Relaxed structures: ScPdAg

In ScPdAg, one Pd atom in 9 was replaced by Co or Pt. All runs used one cell of 27 atoms, in which the atoms and the lattice relaxed.

ScPdAg (I4mm), relaxed in PBEsol:
{"group": "I4mm", "cell": {"a": 3.419, "c": 8.812}, "sites": [["Ag", "2a", 0, 0, 0.6773], ["Pd", "2a", 0, 0, 0.3495], ["Sc", "2a", 0, 0, 0.0009]]}

ScPdAg (I4mm), relaxed in HSEsol:
{"group": "I4mm", "cell": {"a": 3.417, "c": 8.858}, "sites": [["Ag", "2a", 0, 0, 0.6772], ["Pd", "2a", 0, 0, 0.3506], ["Sc", "2a", 0, 0, 0.9998]]}

ScPdAg (I4mm), relaxed in HSE06:
{"group": "I4mm", "cell": {"a": 3.454, "c": 8.99}, "sites": [["Ag", "2a", 0, 0, 0.6769], ["Pd", "2a", 0, 0, 0.3518], ["Sc", "2a", 0, 0, 0.999]]}

Co substituting for Pd in ScPdAg (I4mm), 1 in 9, spin-polarized, relaxed in r2SCAN:
{"group": "I4mm", "cell": {"a": 10.308, "c": 8.927}, "sites": [["Ag", "2a", 0, 0, 0.9967], ["Ag", "8c", 0.1605, 0.1605, 0.4878], ["Ag", "8d", 0, 0.3352, 0.9879], ["Co", "2a", 0, 0, 0.3242], ["Pd", "8c", 0.1682, 0.1682, 0.8182], ["Pd", "8d", 0, 0.3318, 0.3147], ["Sc", "2a", 0, 0, 0.6776], ["Sc", "8c", 0.1669, 0.1669, 0.164], ["Sc", "8d", 0, 0.3331, 0.6654]]}

Co substituting for Pd in ScPdAg (I4mm), 1 in 9, spin-polarized, relaxed in PBEsol:
{"group": "I4mm", "cell": {"a": 10.199, "c": 8.84}, "sites": [["Ag", "2a", 0, 0, 0.9924], ["Ag", "8c", 0.1604, 0.1604, 0.4877], ["Ag", "8d", 0, 0.3342, 0.9887], ["Co", "2a", 0, 0, 0.3154], ["Pd", "8c", 0.1685, 0.1685, 0.8188], ["Pd", "8d", 0, 0.3332, 0.3162], ["Sc", "2a", 0, 0, 0.674], ["Sc", "8c", 0.1645, 0.1645, 0.1657], ["Sc", "8d", 0, 0.3329, 0.6651]]}

Co substituting for Pd in ScPdAg (I4mm), 1 in 9, spin-polarized, relaxed in HSEsol:
{"group": "I4mm", "cell": {"a": 10.232, "c": 8.86}, "sites": [["Ag", "2a", 0, 0, 0.997], ["Ag", "8c", 0.1613, 0.1613, 0.4878], ["Ag", "8d", 0, 0.335, 0.988], ["Co", "2a", 0, 0, 0.326], ["Pd", "8c", 0.1678, 0.1678, 0.8177], ["Pd", "8d", 0, 0.3321, 0.3145], ["Sc", "2a", 0, 0, 0.6774], ["Sc", "8c", 0.1674, 0.1674, 0.1639], ["Sc", "8d", 0, 0.3332, 0.6655]]}

Co substituting for Pd in ScPdAg (I4mm), 1 in 9, spin-polarized, relaxed in HSE06:
{"group": "I4mm", "cell": {"a": 10.345, "c": 8.986}, "sites": [["Ag", "2a", 0, 0, 0.9977], ["Ag", "8c", 0.1614, 0.1614, 0.4882], ["Ag", "8d", 0, 0.3354, 0.9883], ["Co", "2a", 0, 0, 0.3256], ["Pd", "8c", 0.1677, 0.1677, 0.8168], ["Pd", "8d", 0, 0.3316, 0.3133], ["Sc", "2a", 0, 0, 0.6785], ["Sc", "8c", 0.1677, 0.1677, 0.1642], ["Sc", "8d", 0, 0.3332, 0.6664]]}

Pt substituting for Pd in ScPdAg (I4mm), 1 in 9, relaxed in r2SCAN:
{"group": "I4mm", "cell": {"a": 10.344, "c": 8.916}, "sites": [["Ag", "2a", 0, 0, 0.9843], ["Ag", "8c", 0.1686, 0.1686, 0.4899], ["Ag", "8d", 0, 0.3318, 0.9904], ["Pd", "8c", 0.1664, 0.1664, 0.8148], ["Pd", "8d", 0, 0.336, 0.3179], ["Pt", "2a", 0, 0, 0.3129], ["Sc", "2a", 0, 0, 0.6604], ["Sc", "8c", 0.165, 0.165, 0.1687], ["Sc", "8d", 0, 0.3336, 0.6666]]}

Pt substituting for Pd in ScPdAg (I4mm), 1 in 9, relaxed in PBEsol:
{"group": "I4mm", "cell": {"a": 10.262, "c": 8.81}, "sites": [["Ag", "2a", 0, 0, 0.9852], ["Ag", "8c", 0.1683, 0.1683, 0.4897], ["Ag", "8d", 0, 0.332, 0.9902], ["Pd", "8c", 0.1665, 0.1665, 0.816], ["Pd", "8d", 0, 0.3356, 0.3185], ["Pt", "2a", 0, 0, 0.3141], ["Sc", "2a", 0, 0, 0.6608], ["Sc", "8c", 0.1652, 0.1652, 0.1675], ["Sc", "8d", 0, 0.3335, 0.6658]]}

Pt substituting for Pd in ScPdAg (I4mm), 1 in 9, relaxed in HSEsol:
{"group": "I4mm", "cell": {"a": 10.256, "c": 8.854}, "sites": [["Ag", "2a", 0, 0, 0.9855], ["Ag", "8c", 0.1681, 0.1681, 0.4898], ["Ag", "8d", 0, 0.3321, 0.9901], ["Pd", "8c", 0.1664, 0.1664, 0.8149], ["Pd", "8d", 0, 0.3354, 0.3174], ["Pt", "2a", 0, 0, 0.3131], ["Sc", "2a", 0, 0, 0.6614], ["Sc", "8c", 0.1651, 0.1651, 0.1687], ["Sc", "8d", 0, 0.3336, 0.6668]]}

Pt substituting for Pd in ScPdAg (I4mm), 1 in 9, relaxed in HSE06:
{"group": "I4mm", "cell": {"a": 10.364, "c": 8.985}, "sites": [["Ag", "2a", 0, 0, 0.9854], ["Ag", "8c", 0.1682, 0.1682, 0.4901], ["Ag", "8d", 0, 0.3319, 0.9906], ["Pd", "8c", 0.1664, 0.1664, 0.8135], ["Pd", "8d", 0, 0.3357, 0.3164], ["Pt", "2a", 0, 0, 0.3119], ["Sc", "2a", 0, 0, 0.6615], ["Sc", "8c", 0.1648, 0.1648, 0.1699], ["Sc", "8d", 0, 0.3336, 0.6675]]}
